Relaxed structures: AgGaSe2

In AgGaSe2, a fraction x of the Ag atoms was replaced by Li. Every composition used one cell of 8 atoms with 2 of these sites, and the atoms and the lattice relaxed.

AgGaSe2 (I-42d), relaxed in N12 (VASP):
{"group": "I-42d", "cell": {"a": 5.963, "c": 11.072}, "sites": [["Ag", "4a", 0, 0, 0], ["Ga", "4b", 0, 0, 0.5], ["Se", "8d", 0.22, 0.75, 0.625]]}

LiAgGa2Se4 (I-4), relaxed in LDA (GPAW):
{"group": "I-4", "cell": {"a": 5.811, "c": 10.88}, "sites": [["Ag", "2a", 0, 0, 0], ["Ga", "2b", 0, 0, 0.5], ["Ga", "2d", 0, 0.5, 0.75], ["Li", "2c", 0, 0.5, 0.25], ["Se", "8g", 0.2323, 0.7558, 0.6284]]}

LiAgGa2Se4 (I-4), relaxed in N12 (VASP):
{"group": "I-4", "cell": {"a": 5.912, "c": 10.911}, "sites": [["Ag", "2a", 0, 0, 0], ["Ga", "2b", 0, 0, 0.5], ["Ga", "2d", 0, 0.5, 0.75], ["Li", "2c", 0, 0.5, 0.25], ["Se", "8g", 0.225, 0.7561, 0.6286]]}

LiGaSe2 (I-42d), relaxed in N12 (VASP):
{"group": "I-42d", "cell": {"a": 5.848, "c": 10.798}, "sites": [["Ga", "4b", 0, 0, 0.5], ["Li", "4a", 0, 0, 0], ["Se", "8d", 0.2314, 0.75, 0.625]]}

LiGaSe2 (I-42d), relaxed in HISS (our DFT code):
{"group": "I-42d", "cell": {"a": 5.848, "c": 10.78}, "sites": [["Ga", "4b", 0, 0, 0.5], ["Li", "4a", 0, 0, 0], ["Se", "8d", 0.2295, 0.75, 0.625]]}
